Relaxed structures: GeSb2SeTe3

In GeSb2SeTe3, every Sb atom was replaced by Sc or Bi. Each began in the structure of GeSb2SeTe3, and the atoms and the lattice relaxed within its symmetry.

GeSc2SeTe3 (R3m), relaxed in rev-vdW-DF2 (VASP):
{"group": "R3m", "cell": {"a": 4.02, "c": 42.046}, "sites": [["Ge", "3a", 0, 0, 0.4282], ["Sc", "3a", 0, 0, 0.0019], ["Sc", "3a", 0, 0, 0.5773], ["Se", "3a", 0, 0, 0.6993], ["Te", "3a", 0, 0, 0.1312], ["Te", "3a", 0, 0, 0.2897], ["Te", "3a", 0, 0, 0.8724]]}

GeBi2SeTe3 (R3m), relaxed in rev-vdW-DF2 (VASP):
{"group": "R3m", "cell": {"a": 4.297, "c": 40.955}, "sites": [["Bi", "3a", 0, 0, 0.4285], ["Bi", "3a", 0, 0, 0.9923], ["Ge", "3a", 0, 0, 0.5729], ["Se", "3a", 0, 0, 0.2878], ["Te", "3a", 0, 0, 0.1386], ["Te", "3a", 0, 0, 0.7085], ["Te", "3a", 0, 0, 0.8714]]}
